Relaxed structures: La5PAs4

Films of La5PAs4 with (010) faces were cut to different thicknesses. Each has the bulk's composition, and bare surfaces. The in-plane lattice was held at the bulk's, and all atoms relaxed.

La5PAs4 (Immm), relaxed in r2SCAN+D3(BJ)-ATM:
{"group": "Immm", "cell": {"a": 4.35, "b": 6.152, "c": 21.746}, "sites": [["As", "4j", 0, 0.5, 0.1991], ["As", "4j", 0, 0.5, 0.4003], ["La", "2a", 0, 0, 0], ["La", "4i", 0, 0, 0.2003], ["La", "4i", 0, 0, 0.4023], ["P", "2d", 0, 0.5, 0]]}

The (010) surface of La5PAs4 (Immm), 6.1 Å film, relaxed in r2SCAN:
20
Lattice="21.833 0 0 0 4.3666 0 0 0 16.0417" pbc="T T F"
As 8.719 0 6.449
As 13.114 0 6.449
As 4.33 0 6.524
As 17.503 0 6.524
La 6.526 2.183 6.537
La 10.916 2.183 6.5
La 15.307 2.183 6.537
P 0 0 6.65
La 2.13 2.183 6.622
La 19.703 2.183 6.622
La 8.787 0 9.42
La 13.046 0 9.42
P 10.916 2.183 9.392
La 0 0 9.542
La 4.39 0 9.504
La 17.443 0 9.504
As 6.587 2.183 9.517
As 15.246 2.183 9.517
As 2.197 2.183 9.593
As 19.636 2.183 9.593

The (010) surface of La5PAs4 (Immm), 6.1 Å film, relaxed in PBEsol:
20
Lattice="21.504 0 0 0 4.3031 0 0 0 16.0417" pbc="T T F"
As 8.586 0 6.47
As 12.918 0 6.47
La 6.425 2.152 6.545
La 10.752 2.152 6.505
La 15.079 2.152 6.545
As 4.261 0 6.551
As 17.243 0 6.551
La 2.092 2.152 6.632
La 19.412 2.152 6.632
P 0 0 6.679
La 8.66 0 9.409
La 12.844 0 9.409
P 10.752 2.152 9.362
La 0 0 9.537
La 4.327 0 9.497
La 17.177 0 9.497
As 6.491 2.152 9.491
As 15.013 2.152 9.491
As 2.166 2.152 9.572
As 19.338 2.152 9.572

The (010) surface of La5PAs4 (Immm), 6.1 Å film, relaxed in r2SCAN+D3(BJ)-ATM:
20
Lattice="21.7453 0 0 0 4.3496 0 0 0 16.0417" pbc="T T F"
As 4.312 0 6.527
As 8.684 0 6.45
As 13.061 0 6.45
As 17.434 0 6.527
La 6.499 2.175 6.535
La 10.873 2.175 6.497
La 15.246 2.175 6.535
La 2.12 2.175 6.621
La 19.625 2.175 6.621
P 0 0 6.652
La 8.752 0 9.421
La 12.993 0 9.421
P 10.873 2.175 9.389
La 0 0 9.544
La 4.373 0 9.506
La 17.372 0 9.506
As 6.561 2.175 9.515
As 15.184 2.175 9.515
As 2.189 2.175 9.592
As 19.557 2.175 9.592

The (010) surface of La5PAs4 (Immm), 9.1 Å film, relaxed in r2SCAN:
30
Lattice="21.833 0 0 0 4.3666 0 0 0 19.0833" pbc="T T F"
P 0 0 6.541
As 4.337 0 6.468
As 8.728 0 6.478
As 13.105 0 6.478
As 17.496 0 6.468
La 2.13 2.183 6.539
La 6.533 2.183 6.53
La 15.3 2.183 6.53
La 19.703 2.183 6.539
La 10.916 2.183 6.573
La 0 0 9.542
La 4.367 0 9.542
La 8.766 0 9.542
La 13.067 0 9.542
La 17.466 0 9.542
As 2.182 2.183 9.542
As 6.56 2.183 9.542
P 10.916 2.183 9.542
As 15.273 2.183 9.542
As 19.651 2.183 9.542
P 0 0 12.542
La 2.13 2.183 12.544
La 10.916 2.183 12.511
La 19.703 2.183 12.544
As 4.337 0 12.616
As 8.728 0 12.605
As 13.105 0 12.605
As 17.496 0 12.616
La 6.533 2.183 12.553
La 15.3 2.183 12.553

The (010) surface of La5PAs4 (Immm), 9.1 Å film, relaxed in PBEsol:
30
Lattice="21.504 0 0 0 4.3031 0 0 0 19.0833" pbc="T T F"
As 4.269 0 6.512
As 8.595 0 6.521
As 12.909 0 6.521
As 17.235 0 6.512
P 0 0 6.588
La 2.093 2.152 6.577
La 6.432 2.152 6.569
La 10.752 2.152 6.614
La 15.072 2.152 6.569
La 19.411 2.152 6.577
La 0 0 9.542
La 4.302 0 9.542
La 8.638 0 9.542
La 12.866 0 9.542
La 17.202 0 9.542
As 2.15 2.152 9.542
As 6.464 2.152 9.542
P 10.752 2.152 9.542
As 15.04 2.152 9.542
As 19.354 2.152 9.542
P 0 0 12.495
La 2.093 2.152 12.506
La 6.432 2.152 12.515
La 10.752 2.152 12.47
La 15.072 2.152 12.515
La 19.411 2.152 12.506
As 4.269 0 12.571
As 8.595 0 12.562
As 12.909 0 12.562
As 17.235 0 12.571

The (010) surface of La5PAs4 (Immm), 9.1 Å film, relaxed in r2SCAN+D3(BJ)-ATM:
30
Lattice="21.7453 0 0 0 4.3496 0 0 0 19.0833" pbc="T T F"
P 0 0 6.548
As 4.319 0 6.475
As 8.693 0 6.485
As 13.052 0 6.485
As 17.426 0 6.475
La 2.121 2.175 6.543
La 6.506 2.175 6.534
La 15.239 2.175 6.534
La 19.624 2.175 6.543
La 10.873 2.175 6.577
La 0 0 9.542
La 4.35 0 9.542
La 8.731 0 9.542
La 13.014 0 9.542
La 17.395 0 9.542
As 2.173 2.175 9.542
As 6.535 2.175 9.542
P 10.873 2.175 9.542
As 15.211 2.175 9.542
As 19.572 2.175 9.542
P 0 0 12.535
La 2.121 2.175 12.54
La 6.506 2.175 12.549
La 10.873 2.175 12.506
La 15.239 2.175 12.549
La 19.624 2.175 12.54
As 4.319 0 12.609
As 8.693 0 12.598
As 13.052 0 12.598
As 17.426 0 12.609

The (010) surface of La5PAs4 (Immm), 12.2 Å film, relaxed in r2SCAN:
40
Lattice="21.833 0 0 0 4.3666 0 0 0 22.125" pbc="T T F"
As 8.725 0 6.436
As 13.108 0 6.436
As 4.33 0 6.452
As 17.503 0 6.452
La 2.127 2.183 6.535
La 6.53 2.183 6.495
La 10.916 2.183 6.525
La 15.303 2.183 6.495
La 19.706 2.183 6.535
P 0 0 6.559
La 4.372 0 9.517
La 8.773 0 9.494
La 13.06 0 9.494
La 17.461 0 9.517
As 2.181 2.183 9.536
As 6.564 2.183 9.502
P 10.916 2.183 9.483
As 15.269 2.183 9.502
As 19.652 2.183 9.536
La 0 0 9.55
P 0 0 12.642
As 4.352 0 12.623
As 8.736 0 12.589
As 13.097 0 12.589
As 17.481 0 12.623
La 2.144 2.183 12.631
La 6.544 2.183 12.608
La 10.916 2.183 12.575
La 15.289 2.183 12.608
La 19.689 2.183 12.631
La 0 0 15.6
La 4.387 0 15.63
La 8.79 0 15.59
La 13.043 0 15.59
La 17.446 0 15.63
P 10.916 2.183 15.566
As 2.192 2.183 15.689
As 6.586 2.183 15.673
As 15.247 2.183 15.673
As 19.641 2.183 15.689

The (010) surface of La5PAs4 (Immm), 12.2 Å film, relaxed in PBEsol:
40
Lattice="21.504 0 0 0 4.3031 0 0 0 22.125" pbc="T T F"
As 4.262 0 6.519
As 8.591 0 6.5
As 12.913 0 6.5
As 17.242 0 6.519
P 0 0 6.632
La 2.089 2.152 6.594
La 6.429 2.152 6.553
La 10.752 2.152 6.585
La 15.075 2.152 6.553
La 19.415 2.152 6.594
La 4.307 0 9.546
La 8.644 0 9.522
La 12.86 0 9.522
La 17.197 0 9.546
As 6.468 2.152 9.523
P 10.752 2.152 9.503
As 15.036 2.152 9.523
La 0 0 9.584
As 2.15 2.152 9.559
As 19.354 2.152 9.559
La 10.752 2.152 12.541
P 0 0 12.622
As 4.284 0 12.602
As 8.602 0 12.566
As 12.902 0 12.566
As 17.22 0 12.602
La 2.108 2.152 12.603
La 6.445 2.152 12.579
La 15.059 2.152 12.579
La 19.396 2.152 12.603
La 0 0 15.54
La 8.663 0 15.531
La 12.841 0 15.531
P 10.752 2.152 15.493
La 4.323 0 15.572
La 17.181 0 15.572
As 2.161 2.152 15.625
As 6.49 2.152 15.606
As 15.014 2.152 15.606
As 19.343 2.152 15.625

The (010) surface of La5PAs4 (Immm), 12.2 Å film, relaxed in r2SCAN+D3(BJ)-ATM:
40
Lattice="21.7453 0 0 0 4.3496 0 0 0 22.125" pbc="T T F"
As 8.689 0 6.448
As 13.056 0 6.448
As 4.313 0 6.465
As 17.433 0 6.465
La 2.118 2.175 6.545
La 6.503 2.175 6.504
La 10.873 2.175 6.535
La 15.242 2.175 6.504
La 19.628 2.175 6.545
P 0 0 6.573
La 4.355 0 9.524
La 8.738 0 9.5
La 13.008 0 9.5
La 17.39 0 9.524
As 2.172 2.175 9.543
As 6.538 2.175 9.508
P 10.873 2.175 9.488
As 15.207 2.175 9.508
As 19.573 2.175 9.543
La 0 0 9.558
P 0 0 12.637
As 4.334 0 12.617
As 8.7 0 12.582
As 13.045 0 12.582
As 17.411 0 12.617
La 2.135 2.175 12.625
La 6.518 2.175 12.601
La 10.873 2.175 12.566
La 15.228 2.175 12.601
La 19.61 2.175 12.625
La 0 0 15.59
La 4.369 0 15.62
La 8.755 0 15.58
La 12.99 0 15.58
La 17.376 0 15.62
P 10.873 2.175 15.552
As 2.183 2.175 15.677
As 6.56 2.175 15.66
As 15.185 2.175 15.66
As 19.562 2.175 15.677
